Relaxed structures from a DFT study of H on S's site in WS2 (P63/mmc)

They can include metastable forms and reference structures, such as a clean host or a free molecule. Learned potentials proposed many of the starting structures, and made any amorphous part.

A periodic cell (HS35W18, charge -1), relaxed in DD-RSH-CAM:
54
Lattice="9.5115 0 0 4.7557 8.2372 0 0 0 12.4942" pbc="T T T"
S 1.599 0.912 1.574
S 4.768 0.912 1.578
S 7.936 0.912 1.576
S 3.184 3.661 1.577
S 6.352 3.661 1.578
S 9.524 3.661 1.575
S 4.767 6.405 1.578
S 7.939 6.404 1.577
S 11.108 6.405 1.578
W 3.177 1.824 3.127
W 6.349 1.824 3.129
W 9.519 1.824 3.123
W 4.763 4.57 3.131
W 7.934 4.569 3.129
W 11.105 4.57 3.128
W 6.348 7.316 3.129
W 9.519 7.314 3.13
W 12.689 7.317 3.13
S 1.595 0.915 4.678
S 4.767 0.913 4.68
S 7.941 0.916 4.679
S 3.182 3.657 4.68
S 6.354 3.658 4.68
S 9.524 3.655 4.678
S 4.768 6.407 4.682
S 7.937 6.404 4.681
S 11.109 6.404 4.681
S 3.156 1.844 7.799
S 6.358 1.82 7.788
S 7.993 4.497 7.815
S 11.138 4.493 7.78
S 4.794 4.582 7.825
S 9.521 7.295 7.796
S 6.357 7.407 7.835
S 12.699 7.368 7.808
H 9.009 1.815 8.329
W 4.778 0.911 9.346
W 9.616 3.537 9.337
W 4.78 6.443 9.348
W 7.953 6.384 9.348
W 11.124 6.38 9.332
W 1.656 0.992 9.426
W 7.894 0.954 9.402
W 3.208 3.647 9.368
W 6.375 3.621 9.36
S 3.229 1.817 10.943
S 6.323 1.822 10.936
S 9.529 1.792 10.942
S 8 4.53 10.879
S 4.798 4.594 10.894
S 11.098 4.55 10.892
S 6.378 7.308 10.906
S 9.532 7.284 10.875
S 12.684 7.296 10.903

A periodic cell (HS35W18, charge -2, net moment 1 μB), relaxed in DD-RSH-CAM:
54
Lattice="9.5115 0 0 4.7557 8.2372 0 0 0 12.4942" pbc="T T T"
S 1.591 0.922 1.563
S 4.76 0.922 1.567
S 7.928 0.922 1.563
S 3.175 3.67 1.567
S 6.345 3.669 1.568
S 9.515 3.671 1.564
S 4.761 6.412 1.567
S 7.931 6.416 1.568
S 11.1 6.416 1.566
W 3.168 1.835 3.119
W 6.343 1.834 3.12
W 9.513 1.833 3.113
W 4.756 4.578 3.123
W 7.926 4.58 3.12
W 11.096 4.581 3.119
W 6.341 7.327 3.119
W 9.512 7.326 3.122
W 12.681 7.327 3.118
S 1.587 0.926 4.672
S 4.759 0.925 4.673
S 7.934 0.925 4.672
S 3.171 3.669 4.674
S 6.348 3.667 4.674
S 9.517 3.667 4.673
S 4.761 6.415 4.672
S 7.929 6.415 4.673
S 11.103 6.415 4.673
S 6.402 1.819 7.789
S 3.113 1.861 7.78
S 7.988 4.534 7.823
S 11.062 4.533 7.808
S 4.767 4.575 7.811
S 9.501 7.328 7.795
S 12.695 7.318 7.772
S 6.312 7.352 7.788
H 9.41 1.282 8.337
W 4.759 0.939 9.324
W 1.546 0.951 9.342
W 6.374 3.663 9.344
W 7.918 6.422 9.346
W 11.111 6.417 9.34
W 7.975 0.869 9.36
W 3.168 3.686 9.35
W 4.743 6.417 9.35
W 9.543 3.708 9.451
S 3.168 1.835 10.881
S 6.342 1.822 10.884
S 9.506 1.841 10.919
S 4.773 4.573 10.892
S 7.9 4.614 10.918
S 11.13 4.62 10.93
S 6.335 7.346 10.888
S 9.503 7.346 10.867
S 12.679 7.309 10.912

A periodic cell (HS35W18, charge -3), relaxed in DD-RSH-CAM:
54
Lattice="9.5115 0 0 4.7557 8.2372 0 0 0 12.4942" pbc="T T T"
S 11.104 6.428 1.543
S 1.591 0.922 1.55
S 4.766 0.914 1.565
S 7.915 0.92 1.557
S 3.162 3.67 1.567
S 6.349 3.67 1.562
S 9.527 3.664 1.573
S 4.764 6.403 1.573
S 7.92 6.413 1.565
W 3.159 1.828 3.116
W 6.34 1.848 3.119
W 9.513 1.81 3.113
W 4.76 4.559 3.125
W 7.925 4.578 3.121
W 11.102 4.626 3.119
W 9.52 7.313 3.122
W 12.671 7.333 3.118
W 6.339 7.355 3.117
S 1.59 0.929 4.683
S 4.763 0.918 4.673
S 7.919 0.924 4.678
S 3.157 3.665 4.675
S 6.354 3.667 4.68
S 9.531 3.66 4.669
S 4.767 6.409 4.67
S 7.915 6.415 4.675
S 11.108 6.429 4.695
S 6.391 1.818 7.785
S 3.106 1.852 7.792
S 7.981 4.53 7.819
S 11.065 4.534 7.805
S 4.767 4.585 7.819
S 6.32 7.347 7.778
S 9.507 7.324 7.797
S 12.691 7.331 7.768
H 9.451 1.27 8.339
W 1.538 0.924 9.346
W 4.756 0.934 9.327
W 6.37 3.655 9.345
W 7.918 6.421 9.343
W 11.115 6.414 9.342
W 7.966 0.888 9.354
W 3.165 3.685 9.351
W 9.545 3.71 9.446
W 4.756 6.439 9.352
S 3.162 1.832 10.882
S 6.336 1.822 10.889
S 9.504 1.843 10.916
S 4.771 4.583 10.887
S 7.901 4.612 10.913
S 11.13 4.617 10.931
S 6.346 7.34 10.895
S 9.508 7.34 10.871
S 12.675 7.324 10.911

A periodic cell (HS35W18, charge -1, net moment 2 μB), relaxed in DD-RSH-CAM:
54
Lattice="9.5115 0 0 4.7557 8.2372 0 0 0 12.4942" pbc="T T T"
S 1.592 0.91 1.573
S 4.761 0.912 1.575
S 7.93 0.911 1.573
S 3.176 3.659 1.575
S 6.345 3.659 1.576
S 9.516 3.66 1.573
S 4.761 6.403 1.576
S 7.932 6.404 1.576
S 11.101 6.404 1.575
W 3.17 1.823 3.126
W 6.342 1.822 3.126
W 9.512 1.823 3.12
W 4.756 4.568 3.128
W 7.927 4.568 3.127
W 11.097 4.568 3.126
W 6.341 7.314 3.127
W 9.512 7.314 3.127
W 12.683 7.315 3.126
S 1.587 0.914 4.676
S 4.761 0.913 4.678
S 7.935 0.913 4.676
S 3.174 3.656 4.679
S 6.347 3.656 4.678
S 9.517 3.654 4.677
S 4.761 6.404 4.678
S 7.931 6.403 4.678
S 11.103 6.403 4.678
S 3.141 1.81 7.805
S 6.403 1.815 7.8
S 7.964 4.525 7.803
S 11.089 4.52 7.8
S 4.775 4.564 7.811
S 6.339 7.346 7.806
S 9.529 7.305 7.793
S 12.725 7.35 7.798
H 9.369 1.892 8.436
W 4.782 0.909 9.338
W 3.184 3.645 9.347
W 7.947 6.392 9.343
W 11.126 6.394 9.335
W 1.608 0.898 9.409
W 7.971 0.92 9.39
W 6.373 3.644 9.351
W 9.53 3.635 9.393
W 4.777 6.412 9.35
S 3.208 1.819 10.911
S 6.354 1.815 10.907
S 4.774 4.564 10.89
S 7.938 4.569 10.908
S 11.123 4.57 10.903
S 6.37 7.287 10.915
S 9.534 7.307 10.875
S 12.692 7.303 10.905
S 9.538 1.814 10.954
